Relaxed structures: Sc2S3

In Sc2S3, every S atom was replaced by Se or Te. Each began in the structure of Sc2S3, and the atoms and the lattice relaxed within its symmetry.

Sc2S3 (P-3m1), relaxed in r2SCAN+D3(BJ) (VASP):
{"group": "P-3m1", "cell": {"a": 3.715, "c": 8.945}, "sites": [["S", "1a", 0, 0, 0], ["S", "2d", "1/3", "2/3", 0.6744], ["Sc", "2d", "1/3", "2/3", 0.1893]]}

Sc2S3 (P-3m1), relaxed in r2SCAN+rVV10 (VASP):
{"group": "P-3m1", "cell": {"a": 3.722, "c": 8.983}, "sites": [["S", "1a", 0, 0, 0], ["S", "2d", "1/3", "2/3", 0.6753], ["Sc", "2d", "1/3", "2/3", 0.1888]]}

Sc2Se3 (P-3m1), relaxed in r2SCAN+D3(BJ) (VASP):
{"group": "P-3m1", "cell": {"a": 3.857, "c": 9.456}, "sites": [["Sc", "2d", "1/3", "2/3", 0.1874], ["Se", "1a", 0, 0, 0], ["Se", "2d", "1/3", "2/3", 0.6712]]}

Sc2Se3 (P-3m1), relaxed in rev-vdW-DF2 (Quantum ESPRESSO):
{"group": "P-3m1", "cell": {"a": 3.846, "c": 9.453}, "sites": [["Sc", "2d", "1/3", "2/3", 0.1869], ["Se", "1a", 0, 0, 0], ["Se", "2d", "1/3", "2/3", 0.671]]}

Sc2Se3 (P-3m1), relaxed in r2SCAN+rVV10 (VASP):
{"group": "P-3m1", "cell": {"a": 3.866, "c": 9.493}, "sites": [["Sc", "2d", "1/3", "2/3", 0.1871], ["Se", "1a", 0, 0, 0], ["Se", "2d", "1/3", "2/3", 0.672]]}

Sc2Te3 (P-3m1), relaxed in r2SCAN+D3(BJ) (VASP):
{"group": "P-3m1", "cell": {"a": 4.125, "c": 10.336}, "sites": [["Sc", "2d", "1/3", "2/3", 0.1838], ["Te", "1a", 0, 0, 0], ["Te", "2d", "1/3", "2/3", 0.6682]]}

Sc2Te3 (P-3m1), relaxed in rev-vdW-DF2 (Quantum ESPRESSO):
{"group": "P-3m1", "cell": {"a": 4.115, "c": 10.34}, "sites": [["Sc", "2d", "1/3", "2/3", 0.1834], ["Te", "1a", 0, 0, 0], ["Te", "2d", "1/3", "2/3", 0.6678]]}

Sc2Te3 (P-3m1), relaxed in r2SCAN+rVV10 (VASP):
{"group": "P-3m1", "cell": {"a": 4.135, "c": 10.385}, "sites": [["Sc", "2d", "1/3", "2/3", 0.1832], ["Te", "1a", 0, 0, 0], ["Te", "2d", "1/3", "2/3", 0.6693]]}

Sc2Se3 (P-3m1), held on the lattice of Sc2S3, relaxed in r2SCAN+D3(BJ) (VASP):
{"group": "P-3m1", "cell": {"a": 3.715, "c": 8.946}, "sites": [["Sc", "2d", "1/3", "2/3", 0.1933], ["Se", "1a", 0, 0, 0], ["Se", "2d", "1/3", "2/3", 0.6527]]}

Sc2Se3 (P-3m1), held on the lattice of Sc2S3, relaxed in rev-vdW-DF2 (Quantum ESPRESSO):
{"group": "P-3m1", "cell": {"a": 3.71, "c": 8.972}, "sites": [["Sc", "2d", "1/3", "2/3", 0.1926], ["Se", "1a", 0, 0, 0], ["Se", "2d", "1/3", "2/3", 0.6529]]}

Sc2Se3 (P-3m1), held on the lattice of Sc2S3, relaxed in r2SCAN+rVV10 (VASP):
{"group": "P-3m1", "cell": {"a": 3.722, "c": 8.984}, "sites": [["Sc", "2d", "1/3", "2/3", 0.1931], ["Se", "1a", 0, 0, 0], ["Se", "2d", "1/3", "2/3", 0.6532]]}
